Relaxed structures: Al2CO

A uniaxial stress strained Al2CO along [100]. Positive strain is tensile. The atoms and the rest of the lattice relaxed, so that the only stress is the imposed one.

Al2CO (I-42d), -2% uniaxial strain along [100], relaxed in r2SCAN (VASP):
{"group": "I2_12_12_1", "cell": {"a": 4.32, "b": 4.461, "c": 9.208}, "sites": [["Al", "4a", 0.2409, 0, 0.75], ["Al", "4b", 0.25, 0.4887, 0.5], ["C", "4c", 0, 0.25, 0.626], ["O", "4c", 0, 0.25, 0.123]]}

Al2CO (I-42d), -2% uniaxial strain along [100], relaxed in PBEsol (VASP):
{"group": "I2_12_12_1", "cell": {"a": 4.328, "b": 4.472, "c": 9.24}, "sites": [["Al", "4a", 0.2421, 0, 0.75], ["Al", "4b", 0.25, 0.4894, 0.5], ["C", "4c", 0, 0.25, 0.6261], ["O", "4c", 0, 0.25, 0.1229]]}

Al2CO (I-42d), -1% uniaxial strain along [100], relaxed in r2SCAN (VASP):
{"group": "I2_12_12_1", "cell": {"a": 4.365, "b": 4.435, "c": 9.189}, "sites": [["Al", "4a", 0.2402, 0, 0.75], ["Al", "4b", 0.25, 0.4891, 0.5], ["C", "4c", 0, 0.25, 0.6255], ["O", "4c", 0, 0.25, 0.124]]}

Al2CO (I-42d), -1% uniaxial strain along [100], relaxed in PBEsol (VASP):
{"group": "I2_12_12_1", "cell": {"a": 4.372, "b": 4.445, "c": 9.222}, "sites": [["Al", "4a", 0.2412, 0, 0.75], ["Al", "4b", 0.25, 0.4899, 0.5], ["C", "4c", 0, 0.25, 0.6255], ["O", "4c", 0, 0.25, 0.124]]}

Al2CO (I-42d), +1% uniaxial strain along [100], relaxed in r2SCAN (VASP):
{"group": "I2_12_12_1", "cell": {"a": 4.381, "b": 4.453, "c": 9.158}, "sites": [["Al", "4a", 0.2399, 0.5, 0.75], ["Al", "4b", 0.25, 0.0111, 0.5], ["C", "4c", 0, 0.25, 0.6255], ["O", "4c", 0, 0.25, 0.124]]}

Al2CO (I-42d), +1% uniaxial strain along [100], relaxed in PBEsol (VASP):
{"group": "I2_12_12_1", "cell": {"a": 4.387, "b": 4.461, "c": 9.192}, "sites": [["Al", "4a", 0.241, 0.5, 0.75], ["Al", "4b", 0.25, 0.0102, 0.5], ["C", "4c", 0, 0.25, 0.6255], ["O", "4c", 0, 0.25, 0.124]]}

Al2CO (I-42d), +2% uniaxial strain along [100], relaxed in r2SCAN (VASP):
{"group": "I2_12_12_1", "cell": {"a": 4.353, "b": 4.497, "c": 9.147}, "sites": [["Al", "4a", 0.2404, 0.5, 0.75], ["Al", "4b", 0.25, 0.0117, 0.5], ["C", "4c", 0, 0.25, 0.626], ["O", "4c", 0, 0.25, 0.123]]}

Al2CO (I-42d), +2% uniaxial strain along [100], relaxed in PBEsol (VASP):
{"group": "I2_12_12_1", "cell": {"a": 4.357, "b": 4.505, "c": 9.182}, "sites": [["Al", "4a", 0.2416, 0.5, 0.75], ["Al", "4b", 0.25, 0.0109, 0.5], ["C", "4c", 0, 0.25, 0.6261], ["O", "4c", 0, 0.25, 0.1229]]}

Al2CO (I-42d), +2% uniaxial strain along [100], other dimensions held, relaxed in r2SCAN (VASP):
{"group": "I2_12_12_1", "cell": {"a": 4.409, "b": 4.497, "c": 9.173}, "sites": [["Al", "4a", 0.2392, 0.5, 0.75], ["Al", "4b", 0.25, 0.0119, 0.5], ["C", "4c", 0, 0.25, 0.6256], ["O", "4c", 0, 0.25, 0.1238]]}

Al2CO (I-42d), +2% uniaxial strain along [100], other dimensions held, relaxed in PBEsol (VASP):
{"group": "I2_12_12_1", "cell": {"a": 4.417, "b": 4.505, "c": 9.206}, "sites": [["Al", "4a", 0.2403, 0.5, 0.75], ["Al", "4b", 0.25, 0.011, 0.5], ["C", "4c", 0, 0.25, 0.6256], ["O", "4c", 0, 0.25, 0.1237]]}
